Relaxed structures: PtAu3

In PtAu3, one Pt atom in 9 was replaced by Co, Pd or Ag. All runs used one cell of 36 atoms, in which the atoms and the lattice relaxed.

PtAu3 (P-6m2), relaxed in r2SCAN:
{"group": "P-6m2", "cell": {"a": 2.834, "c": 9.739}, "sites": [["Au", "1b", 0, 0, 0.5], ["Au", "2i", "2/3", "1/3", 0.2453], ["Pt", "1a", 0, 0, 0]]}

PtAu3 (P-6m2), relaxed in PBEsol:
{"group": "P-6m2", "cell": {"a": 2.813, "c": 9.613}, "sites": [["Au", "1b", 0, 0, 0.5], ["Au", "2i", "2/3", "1/3", 0.2461], ["Pt", "1a", 0, 0, 0]]}

PtAu3 (P-6m2), relaxed in HSE06:
{"group": "P-6m2", "cell": {"a": 2.838, "c": 9.688}, "sites": [["Au", "1b", 0, 0, 0.5], ["Au", "2h", "1/3", "2/3", 0.2451], ["Pt", "1a", 0, 0, 0]]}

PtAu3 (P-6m2), relaxed in HISS:
{"group": "P-6m2", "cell": {"a": 2.833, "c": 9.677}, "sites": [["Au", "1b", 0, 0, 0.5], ["Au", "2h", "1/3", "2/3", 0.2451], ["Pt", "1a", 0, 0, 0]]}

Co substituting for Pt in PtAu3 (P-6m2), 1 in 9, spin-polarized, relaxed in r2SCAN (doubtful: the run may have ended in a false, metastable or unconverged electronic or spin state):
{"group": "P-6m2", "cell": {"a": 8.493, "c": 9.736}, "sites": [["Au", "1b", 0, 0, 0.5], ["Au", "1d", "1/3", "2/3", 0.5], ["Au", "1f", "2/3", "1/3", 0.5], ["Au", "6m", 0.0002, 0.3334, 0.5], ["Au", "6n", 0.1107, 0.2214, 0.2419], ["Au", "6n", 0.1108, 0.5554, 0.244], ["Au", "6n", 0.4442, 0.2221, 0.2451], ["Co", "1a", 0, 0, 0], ["Pt", "1c", "1/3", "2/3", 0], ["Pt", "1e", "2/3", "1/3", 0], ["Pt", "6l", 0.3297, 0.0006, 0]]}

Co substituting for Pt in PtAu3 (P-6m2), 1 in 9, spin-polarized, relaxed in PBEsol:
{"group": "P-6m2", "cell": {"a": 8.431, "c": 9.588}, "sites": [["Au", "1b", 0, 0, 0.5], ["Au", "1d", "1/3", "2/3", 0.5], ["Au", "1f", "2/3", "1/3", 0.5], ["Au", "6m", 0.0004, 0.3333, 0.5], ["Au", "6n", 0.1102, 0.2205, 0.2424], ["Au", "6n", 0.1109, 0.5554, 0.2452], ["Au", "6n", 0.4444, 0.2222, 0.2463], ["Co", "1a", 0, 0, 0], ["Pt", "1c", "1/3", "2/3", 0], ["Pt", "1e", "2/3", "1/3", 0], ["Pt", "6l", 0.3299, 0.0005, 0]]}

Co substituting for Pt in PtAu3 (P-6m2), 1 in 9, spin-polarized, relaxed in HSE06 (doubtful):
{"group": "P-6m2", "cell": {"a": 8.517, "c": 9.676}, "sites": [["Au", "1b", 0, 0, 0.5], ["Au", "1d", "1/3", "2/3", 0.5], ["Au", "1f", "2/3", "1/3", 0.5], ["Au", "6m", 0.3335, 0.0001, 0.5], ["Au", "6n", 0.1108, 0.5554, 0.244], ["Au", "6n", 0.111, 0.222, 0.2434], ["Au", "6n", 0.4441, 0.222, 0.2447], ["Co", "1a", 0, 0, 0], ["Pt", "1c", "1/3", "2/3", 0], ["Pt", "1e", "2/3", "1/3", 0], ["Pt", "6l", 0.33, 0.0003, 0]]}

Co substituting for Pt in PtAu3 (P-6m2), 1 in 9, spin-polarized, relaxed in HISS (doubtful):
{"group": "P-6m2", "cell": {"a": 8.507, "c": 9.659}, "sites": [["Au", "1b", 0, 0, 0.5], ["Au", "1d", "1/3", "2/3", 0.5], ["Au", "1f", "2/3", "1/3", 0.5], ["Au", "6m", 0.3335, 0.0001, 0.5], ["Au", "6n", 0.1109, 0.5554, 0.2441], ["Au", "6n", 0.1111, 0.2221, 0.2434], ["Au", "6n", 0.444, 0.222, 0.2447], ["Co", "1a", 0, 0, 0], ["Pt", "1c", "1/3", "2/3", 0], ["Pt", "1e", "2/3", "1/3", 0], ["Pt", "6l", 0.3306, 0.0003, 0]]}

Pd substituting for Pt in PtAu3 (P-6m2), 1 in 9, relaxed in r2SCAN:
{"group": "P-6m2", "cell": {"a": 8.511, "c": 9.716}, "sites": [["Au", "1b", 0, 0, 0.5], ["Au", "1d", "1/3", "2/3", 0.5], ["Au", "1f", "2/3", "1/3", 0.5], ["Au", "6m", 0.3332, 0.0001, 0.5], ["Au", "6n", 0.111, 0.222, 0.2437], ["Au", "6n", 0.1111, 0.5555, 0.2456], ["Au", "6n", 0.444, 0.222, 0.2449], ["Pd", "1a", 0, 0, 0], ["Pt", "1c", "1/3", "2/3", 0], ["Pt", "1e", "2/3", "1/3", 0], ["Pt", "6l", 0.0002, 0.3346, 0]]}

Pd substituting for Pt in PtAu3 (P-6m2), 1 in 9, relaxed in PBEsol:
{"group": "P-6m2", "cell": {"a": 8.443, "c": 9.598}, "sites": [["Au", "1b", 0, 0, 0.5], ["Au", "1d", "1/3", "2/3", 0.5], ["Au", "1f", "2/3", "1/3", 0.5], ["Au", "6m", 0.3332, 0, 0.5], ["Au", "6n", 0.111, 0.222, 0.2448], ["Au", "6n", 0.1111, 0.5555, 0.2464], ["Au", "6n", 0.4441, 0.222, 0.2459], ["Pd", "1a", 0, 0, 0], ["Pt", "1c", "1/3", "2/3", 0], ["Pt", "1e", "2/3", "1/3", 0], ["Pt", "6l", 0.0001, 0.3342, 0]]}

Pd substituting for Pt in PtAu3 (P-6m2), 1 in 9, relaxed in HSE06:
{"group": "P-6m2", "cell": {"a": 8.521, "c": 9.677}, "sites": [["Au", "1b", 0, 0, 0.5], ["Au", "1d", "1/3", "2/3", 0.5], ["Au", "1f", "2/3", "1/3", 0.5], ["Au", "6m", 0.3332, 0.0001, 0.5], ["Au", "6n", 0.111, 0.2221, 0.2438], ["Au", "6n", 0.1111, 0.5555, 0.2455], ["Au", "6n", 0.444, 0.222, 0.2449], ["Pd", "1a", 0, 0, 0], ["Pt", "1c", "1/3", "2/3", 0], ["Pt", "1e", "2/3", "1/3", 0], ["Pt", "6l", 0.0002, 0.3349, 0]]}

Pd substituting for Pt in PtAu3 (P-6m2), 1 in 9, relaxed in HISS:
{"group": "P-6m2", "cell": {"a": 8.51, "c": 9.659}, "sites": [["Au", "1b", 0, 0, 0.5], ["Au", "1d", "1/3", "2/3", 0.5], ["Au", "1f", "2/3", "1/3", 0.5], ["Au", "6m", 0.3333, 0.0001, 0.5], ["Au", "6n", 0.111, 0.2221, 0.2438], ["Au", "6n", 0.1111, 0.5555, 0.2455], ["Au", "6n", 0.4439, 0.222, 0.2449], ["Pd", "1a", 0, 0, 0], ["Pt", "1c", "1/3", "2/3", 0], ["Pt", "1e", "2/3", "1/3", 0], ["Pt", "6l", 0.0002, 0.335, 0]]}

Ag substituting for Pt in PtAu3 (P-6m2), 1 in 9, relaxed in r2SCAN:
{"group": "P-6m2", "cell": {"a": 8.532, "c": 9.707}, "sites": [["Ag", "1a", 0, 0, 0], ["Au", "1b", 0, 0, 0.5], ["Au", "1d", "1/3", "2/3", 0.5], ["Au", "1f", "2/3", "1/3", 0.5], ["Au", "6m", 0.3336, 0.0005, 0.5], ["Au", "6n", 0.1111, 0.5556, 0.246], ["Au", "6n", 0.1116, 0.2233, 0.2444], ["Au", "6n", 0.4435, 0.2217, 0.2445], ["Pt", "1c", "1/3", "2/3", 0], ["Pt", "1e", "2/3", "1/3", 0], ["Pt", "6l", 0.0003, 0.3368, 0]]}

Ag substituting for Pt in PtAu3 (P-6m2), 1 in 9, relaxed in PBEsol:
{"group": "P-6m2", "cell": {"a": 8.465, "c": 9.583}, "sites": [["Ag", "1a", 0, 0, 0], ["Au", "1b", 0, 0, 0.5], ["Au", "1d", "1/3", "2/3", 0.5], ["Au", "1f", "2/3", "1/3", 0.5], ["Au", "6m", 0.3334, 0.0004, 0.5], ["Au", "6n", 0.1112, 0.5556, 0.2469], ["Au", "6n", 0.1116, 0.2232, 0.2452], ["Au", "6n", 0.4436, 0.2218, 0.2455], ["Pt", "1c", "1/3", "2/3", 0], ["Pt", "1e", "2/3", "1/3", 0], ["Pt", "6l", 0.0002, 0.3365, 0]]}

Ag substituting for Pt in PtAu3 (P-6m2), 1 in 9, relaxed in HSE06:
{"group": "P-6m2", "cell": {"a": 8.55, "c": 9.657}, "sites": [["Ag", "1a", 0, 0, 0], ["Au", "1b", 0, 0, 0.5], ["Au", "1d", "1/3", "2/3", 0.5], ["Au", "1f", "2/3", "1/3", 0.5], ["Au", "6m", 0.3336, 0.0005, 0.5], ["Au", "6n", 0.1111, 0.5556, 0.2458], ["Au", "6n", 0.1118, 0.2236, 0.2447], ["Au", "6n", 0.4435, 0.2218, 0.2444], ["Pt", "1c", "1/3", "2/3", 0], ["Pt", "1e", "2/3", "1/3", 0], ["Pt", "6l", 0.0003, 0.3369, 0]]}

Ag substituting for Pt in PtAu3 (P-6m2), 1 in 9, relaxed in HISS:
{"group": "P-6m2", "cell": {"a": 8.54, "c": 9.638}, "sites": [["Ag", "1a", 0, 0, 0], ["Au", "1b", 0, 0, 0.5], ["Au", "1d", "1/3", "2/3", 0.5], ["Au", "1f", "2/3", "1/3", 0.5], ["Au", "6m", 0.3336, 0.0005, 0.5], ["Au", "6n", 0.1111, 0.5556, 0.2458], ["Au", "6n", 0.1118, 0.2236, 0.2448], ["Au", "6n", 0.4435, 0.2218, 0.2444], ["Pt", "1c", "1/3", "2/3", 0], ["Pt", "1e", "2/3", "1/3", 0], ["Pt", "6l", 0.0003, 0.3367, 0]]}
